CsRbSnBr2I4 (Cm)

This crystal was modelled from Cs2SnBr2I4 (Imm2; itself made from Cs2SnI6 by substitution) by replacing 50% of the Cs by Rb in an ordered pattern.

Method
VASP relaxed the cell in PBE, with PBE PAW potentials (Br, Rb_sv, Sn_d, I, Cs_sv), a 450 eV cutoff, Gaussian smearing of 0.02 eV. That geometry also served for the hybrid HSEsol (VASP). A copy was also relaxed with the machine-learned potential SevenNet-0+D3(BJ).

Computing times, on virtual CPUs of a shared server
Method | k-points | One run
PBE (VASP) | 4×4×4 | 3.6 min on 2 CPUs
r2SCAN (VASP) | 4×4×4 | 8.5 min on 2 CPUs
HSEsol (VASP) | 2×2×2 | 6.5 min on 2 CPUs
SevenNet-0+D3(BJ) | n/a | under 1 s on 1 CPU
One run is the wall time to compute the 9-atom cell from scratch, at fixed geometry with those k-points, plus any analysis of its bands, orbitals and charges, which differs between methods.

Spin-orbit coupling is left out of the properties listed below, though the crystal holds I. The formation energy's elemental references include the Br2 molecule and the I2 molecule.

Structure
The crystal is monoclinic (Cm). Its primitive cell in POSCAR format:
CsRbSnBr2I4
1.0
-4.1769 5.8542 4.1689
4.1769 -5.8534 4.1675
4.1769 5.8534 -4.1675
Br Sn I Rb Cs
2 1 4 1 1
Direct
0.7382 0.9899 0.1949
0.7382 0.5432 0.7482
0.9901 0.995 0.9951
0.798 0.0479 0.7501
0.1922 0.9521 0.2401
0.2566 0.9878 0.7712
0.2566 0.4854 0.2688
0.2878 0.5177 0.7701
0.7424 0.481 0.2615

Sn has 2 Br at 2.68 and 4 I at 2.89 to 2.91 Å.

Stability
At 0 K, SevenNet-0+D3(BJ) finds a vibration that is very soft or unstable.

Properties
Property | Method and value
Band gap (eV) | PBE gives 0.70, HSEsol gives 1.44
Formation energy (eV/atom) | PBE gives −1.122, SevenNet-0+D3(BJ) gives −1.345
Volume per atom (Å³) | PBE gives 45.30, SevenNet-0+D3(BJ) gives 40.01
Harmonic-mean electron mass (m_e) | PBE gives 0.436

In PBE the gap is direct; the valence edge is mainly I p; the conduction edge is mainly I p and Sn s.